Relaxed structures: Hf2NbCr2C5

In Hf2NbCr2C5, the spins of the Cr atoms were started parallel, alternating in sign from one plane of Cr to the next, or absent. The atoms, the lattice and the sizes of the moments relaxed in each state.

Hf2NbCr2C5 (started in R3m), spins alternating (10-10) planes, relaxed in PBE (VASP):
{"group": "Cm", "cell": {"a": 5.477, "b": 3.163, "c": 12.497, "beta": 98.9}, "sites": [["C", "2a", 0.0868, 0.5, 0.7776], ["C", "2a", 0.2007, 0, 0.6028], ["C", "2a", 0.3154, 0.5, 0.4274], ["C", "2a", 0.4043, 0, 0.2066], ["C", "2a", 0.4925, 0.5, 0.9845], ["Cr", "2a", 0.0159, 0.5, 0.5177], ["Cr", "2a", 0.3864, 0.5, 0.6885], ["Hf", "2a", 0.1107, 0, 0.319], ["Hf", "2a", 0.1992, 0.5, 0.0975], ["Nb", "2a", 0.2881, 0, 0.8784]]}

Hf2NbCr2C5 (R3m), no spin, relaxed in PBE (VASP):
{"group": "R3m", "cell": {"a": 3.16, "c": 36.708}, "sites": [["C", "3a", 0, 0, 0.0056], ["C", "3a", 0, 0, 0.1899], ["C", "3a", 0, 0, 0.4084], ["C", "3a", 0, 0, 0.5974], ["C", "3a", 0, 0, 0.7988], ["Cr", "3a", 0, 0, 0.1055], ["Cr", "3a", 0, 0, 0.4925], ["Hf", "3a", 0, 0, 0.301], ["Hf", "3a", 0, 0, 0.8931], ["Nb", "3a", 0, 0, 0.7078]]}
